Relaxed structures: Ba2TiSnO6

In Ba2TiSnO6, every Ti atom was replaced by Zr, Nb, Ru or Hf. Each began in the structure of Ba2TiSnO6, and the atoms and the lattice relaxed within its symmetry.

Ba2RuSnO6 (P4/mmm), spin-polarized, relaxed in r2SCAN (VASP):
{"group": "P4/mmm", "cell": {"a": 5.784, "c": 4.063}, "sites": [["Ba", "2e", 0, 0.5, 0.5], ["O", "1b", 0, 0, 0.5], ["O", "1d", 0.5, 0.5, 0.5], ["O", "4j", 0.253, 0.253, 0], ["Ru", "1c", 0.5, 0.5, 0], ["Sn", "1a", 0, 0, 0]]}

Ba2RuSnO6 (P4/mmm), spin-polarized, relaxed in PBEsol (VASP):
{"group": "P4/mmm", "cell": {"a": 5.761, "c": 4.023}, "sites": [["Ba", "2e", 0, 0.5, 0.5], ["O", "1b", 0, 0, 0.5], ["O", "1d", 0.5, 0.5, 0.5], ["O", "4j", 0.2537, 0.2537, 0], ["Ru", "1c", 0.5, 0.5, 0], ["Sn", "1a", 0, 0, 0]]}

Ba2ZrSnO6 (P4/mmm), held on the lattice of Ba2TiSnO6, relaxed in r2SCAN (VASP):
{"group": "P4/mmm", "cell": {"a": 5.744, "c": 4.079}, "sites": [["Ba", "2e", 0, 0.5, 0.5], ["O", "1b", 0, 0, 0.5], ["O", "1d", 0.5, 0.5, 0.5], ["O", "4j", 0.2481, 0.2481, 0], ["Sn", "1a", 0, 0, 0], ["Zr", "1c", 0.5, 0.5, 0]]}

Ba2ZrSnO6 (P4/mmm), held on the lattice of Ba2TiSnO6, relaxed in PBEsol (VASP):
{"group": "P4/mmm", "cell": {"a": 5.716, "c": 4.062}, "sites": [["Ba", "2e", 0, 0.5, 0.5], ["O", "1b", 0, 0, 0.5], ["O", "1d", 0.5, 0.5, 0.5], ["O", "4j", 0.2487, 0.2487, 0], ["Sn", "1a", 0, 0, 0], ["Zr", "1c", 0.5, 0.5, 0]]}
